Relaxed structures: Fe2SiGe

In Fe2SiGe, every Fe atom was replaced by Mn, Co or Ru. Each began in the structure of Fe2SiGe, and the atoms and the lattice relaxed within its symmetry.

Fe2SiGe (P21), spin-polarized, relaxed in PBEsol:
{"group": "P2_1", "cell": {"a": 4.506, "b": 4.505, "c": 4.512, "beta": 90.64}, "sites": [["Fe", "2a", 0.1341, 0.8882, 0.383], ["Fe", "2a", 0.3583, 0.6134, 0.8919], ["Ge", "2a", 0.3413, 0.4061, 0.4047], ["Si", "2a", 0.1553, 0.0924, 0.9111]]}

Co2SiGe (P21), relaxed in PBEsol:
{"group": "P2_1", "cell": {"a": 4.474, "b": 4.476, "c": 4.485, "beta": 90.55}, "sites": [["Co", "2a", 0.1378, 0.8925, 0.386], ["Co", "2a", 0.3537, 0.6096, 0.8972], ["Ge", "2a", 0.3402, 0.4069, 0.4061], ["Si", "2a", 0.1561, 0.091, 0.9122]]}

Ru2SiGe (P21), relaxed in PBEsol:
{"group": "P2_1", "cell": {"a": 4.754, "b": 4.762, "c": 4.769, "beta": 90.95}, "sites": [["Ge", "2a", 0.3368, 0.4105, 0.4103], ["Ru", "2a", 0.1281, 0.8807, 0.3756], ["Ru", "2a", 0.3674, 0.622, 0.8843], ["Si", "2a", 0.1613, 0.0869, 0.9165]]}

Ru2SiGe (P21), held on the lattice of Fe2SiGe, relaxed in PBEsol:
{"group": "P2_1", "cell": {"a": 4.506, "b": 4.505, "c": 4.512, "beta": 90.64}, "sites": [["Ge", "2a", 0.3415, 0.4065, 0.4061], ["Ru", "2a", 0.1381, 0.8912, 0.3874], ["Ru", "2a", 0.3561, 0.6106, 0.8941], ["Si", "2a", 0.1568, 0.0917, 0.9111]]}

Ru2SiGe (P21), held on the lattice of Fe2SiGe, relaxed in r2SCAN:
{"group": "P2_1", "cell": {"a": 4.523, "b": 4.557, "c": 4.541, "beta": 90.8}, "sites": [["Ge", "2a", 0.3405, 0.4073, 0.4061], ["Ru", "2a", 0.1367, 0.8894, 0.386], ["Ru", "2a", 0.3582, 0.6128, 0.893], ["Si", "2a", 0.1567, 0.0905, 0.9121]]}
